Computed properties of Cd2Zn3SSe4 (R3m)

The starting structure is that of ZnSe (F-43m), with 2/5 of the Zn replaced by Cd and 1/5 of the Se replaced by S in one ordered arrangement.

Method
VASP relaxed the cell in HSE06, with PBE PAW potentials (S, Zn, Se, Cd), a 450 eV cutoff, Gaussian smearing of 0.02 eV, 25% exact exchange screened at 0.2 1/Å, and energies, forces and stresses corrected to twice the k-points along each axis by r2SCAN's change. A copy was also relaxed with r2SCAN (VASP) and the machine-learned potential MACE-MPA-0.

Computing times, on virtual CPUs of a shared Intel Xeon server
Method | k-points | One run
HSE06 (VASP) | 4×4×4 | 14 min on 16 CPUs
r2SCAN (VASP) | 8×8×8 | 3.8 min on 8 CPUs
HLE17 (VASP) | 8×8×8 | 12 min on 2 CPUs
r2SCAN+D3(BJ) (VASP) | 8×8×8 | 34 min on 2 CPUs
r2SCAN0 (VASP) | 4×4×4 | 8.8 min on 16 CPUs
MACE-MPA-0 | n/a | under 1 s on 1 CPU
One run is the wall time to compute the 10-atom cell from scratch, at fixed geometry with those k-points, plus any analysis of its bands, orbitals and charges, which differs between methods. Semilocal runs correct the energies, forces and stresses of HSE06 (VASP) for a coarse k-mesh, and a single run's time leaves them out.

The formation energy's elemental references include the S8 molecule. The HSE06 k-mesh is coarse, which can put its gap about 0.05 eV off.

Properties
Method | Band gap (eV) | Formation energy (eV/atom) | Volume per atom (Å³) | Bulk modulus (GPa)
HSE06 | 1.84 | −0.810 | 24.70 | n/a
r2SCAN | 1.32 | −0.805 | 24.43 | n/a
MACE-MPA-0 | n/a | −0.683 | 25.48 | 51

In HSE06 the gap is direct; the valence edge is mainly Se p; the conduction edge is mainly Se s, Zn s and Cd s. r2SCAN0 typically makes a semiconductor's gap 0.7 eV too wide. The hybrid r2SCAN0 in the program VASP disagrees on the band gap, giving 2.80 eV. PBEsol in the program VASP disagrees on the band gap, giving 0.75 eV.

Stability
At 0 K, MACE-MPA-0 finds no imaginary vibration in a supercell of 40 atoms.

Structure
Trigonal, R3m (No. 160, hexagonal axes), with a = 4.111 Å, c = 50.631 Å
S 3a (0, 0, 0.7535)
Zn 3a (0, 0, 0.0013), 3a (0, 0, 0.7997), 3a (0, 0, 0.1972)
Se 3a (0, 0, 0.3501), 3a (0, 0, 0.1485), 3a (0, 0, 0.5461), 3a (0, 0, 0.9528)
Cd 3a (0, 0, 0.4025), 3a (0, 0, 0.5983)